Relaxed structures: Sc2AuAlGe2

In Sc2AuAlGe2, every Al atom was replaced by Zn, Ga or Cd. Each began in the structure of Sc2AuAlGe2, and the atoms and the lattice relaxed within its symmetry.

Sc2AuAlGe2 (Pmm2), unstable to distortion according to a learned potential, relaxed in PBEsol (VASP):
{"group": "Pmm2", "cell": {"a": 3.208, "b": 4.364, "c": 7.542}, "sites": [["Al", "1d", 0.5, 0.5, 0.8349], ["Au", "1c", 0.5, 0, 0.3333], ["Ge", "1c", 0.5, 0, 0.997], ["Ge", "1d", 0.5, 0.5, 0.5041], ["Sc", "1a", 0, 0, 0.6718], ["Sc", "1b", 0, 0.5, 0.1589]]}
